Computed properties of Cu2SbAsS8 (C2)

This crystal was modelled from CuPS4 (P-1) by replacing 50% of the P by Sb in an ordered pattern, then replacing P by As.

The geometry is from r2SCAN+D3(BJ) (our DFT code, 500 eV cutoff) under symmetry constraints. Values from the hybrid HSE06+D3(BJ) (our DFT code) and rVV10 (our DFT code) follow a separate relaxation.

Computing times, on virtual CPUs of a shared Intel Xeon server
Method | k-points | One run
r2SCAN+D3(BJ) (our DFT code) | 5×4×4 | 3.7 min on 1 CPU
rVV10 (our DFT code) | 5×4×4 | 1.9 min on 1 CPU
r2SCAN+D3(BJ)-ATM+SOC (our DFT code) | 5×4×4 | 3 min on 4 CPUs
DD-r2SCANH (VASP) | 3×2×2 | not given
HSE06+D3(BJ) (our DFT code) | 3×2×2 | 1.9 min on 1 CPU
PBEsol+DMFT (w2dynamics) | 6×6×6 | not given
One run is the wall time to compute the 12-atom cell from scratch, at fixed geometry with those k-points, plus any analysis of its bands, orbitals and charges, which differs between methods. One run of DD-r2SCANH (VASP) leaves out the run for its permittivity. Semilocal runs correct the energies, forces and stresses of HSE06+D3(BJ) (our DFT code) for a coarse k-mesh, and a single run's time leaves them out. DMFT's k-points and times are for primitive cells, which can have fewer atoms, and one run covers its bands and all the iterations of its loop.

Spin-orbit coupling is left out of the properties listed below, though the crystal holds Sb. The formation energy's elemental references include the S8 molecule. HSE06+D3(BJ) (our DFT code): In tests on layered crystals, this functional made a layer's own lattice about 1% too small, and put the layers about 3% too close. The HSE06+D3(BJ) k-mesh is coarse, which can put its gap about 0.05 eV off.

The crystal is monoclinic, C2 (No. 5), with a = 12.370 Å, b = 8.638 Å, c = 5.693 Å, β = 101.9°. Its sites are Sb 2a (0, 0.250, 0); As 2b (0, 0.751, 1/2); S 4c (0.4044, 0.370, 0.189), 4c (0.1098, 0.124, 0.331), 4c (0.3401, 0.876, 0.065), 4c (0.3569, 0.129, 0.570); Cu 4c (0.2552, 0.249, 0.253).

Band gap (eV): r2SCAN+D3(BJ) gives 0.94, HSE06+D3(BJ) gives 1.54, rVV10 gives 0.54
Formation energy (eV/atom): r2SCAN+D3(BJ) gives −0.064, HSE06+D3(BJ) gives −0.015, rVV10 gives −0.049
Volume per atom (Å³): r2SCAN+D3(BJ) gives 24.80, HSE06+D3(BJ) gives 23.54, rVV10 gives 25.01
Bulk modulus (GPa): HSE06+D3(BJ) gives 21, rVV10 gives 21

In r2SCAN+D3(BJ) the gap is indirect; the valence edge is mainly S p; the conduction edge is mainly S p and Cu d. PBEsol+D3(BJ) in the program VASP disagrees on the volume per atom, giving 21.55 Å³. Local-orbital LDA in the program SIESTA disagrees on the volume per atom, giving 21.70 Å³. Dynamical mean-field theory (PBEsol+DMFT in w2dynamics; U = 9.4 eV and J = 0.98 eV on Cu d; a static U of 2 eV on As p and 3 eV on S p and 2 eV on Sb p) describes the paramagnet at 600 K. Such results depend on U and J, and a gap is typically 0.6 eV off. The paramagnet is an insulator, whose states are 3% Cu d just below the gap and 16% just above. It has a gap of about 1.0 eV and no large unscreened d moment.

At 0 K, r2SCAN+D3(BJ) finds no imaginary vibration at the zone centre.